Relaxed structures: LuNiAl2

Superlattices of LuNiAl2 and LuIrAl2 were built with (001) interfaces. Each has n planes of Ni and then n of Ir, and n was varied. Each stands free: its atoms and lattice relaxed, so the two kinds of layer share one in-plane lattice. The two pure crystals are given unstrained, in the same structure.

Lu2NiIrAl4 (Amm2), 1 + 1 superlattice, relaxed in PBEsol (VASP):
{"group": "Amm2", "cell": {"a": 6.937, "b": 4.058, "c": 9.805}, "sites": [["Al", "4c", 0.1898, 0, 0.6486], ["Al", "4c", 0.296, 0, 0.3497], ["Ir", "2b", 0.5, 0, 0.7854], ["Lu", "2a", 0, 0, 0.9354], ["Lu", "2b", 0.5, 0, 0.0686], ["Ni", "2a", 0, 0, 0.2139]]}

Lu2NiIrAl4 (C2/m), 2 + 2 superlattice, relaxed in PBEsol (VASP):
{"group": "C2/m", "cell": {"a": 9.779, "b": 4.057, "c": 13.919, "beta": 90.04}, "sites": [["Al", "4i", 0.1478, 0.5, 0.7844], ["Al", "4i", 0.1498, 0.5, 0.4726], ["Al", "4i", 0.1501, 0.5, 0.9744], ["Al", "4i", 0.1515, 0.5, 0.2685], ["Ir", "4i", 0.2166, 0, 0.3699], ["Lu", "4i", 0.0648, 0, 0.1224], ["Lu", "4i", 0.0677, 0, 0.6276], ["Ni", "4i", 0.2134, 0, 0.8802]]}

LuIrAl2 (Cmcm), relaxed in PBEsol (VASP):
{"group": "Cmcm", "cell": {"a": 4.125, "b": 9.793, "c": 7.1}, "sites": [["Al", "8f", 0, 0.3509, 0.5541], ["Ir", "4c", 0, 0.2153, 0.25], ["Lu", "4c", 0, 0.0689, 0.75]]}
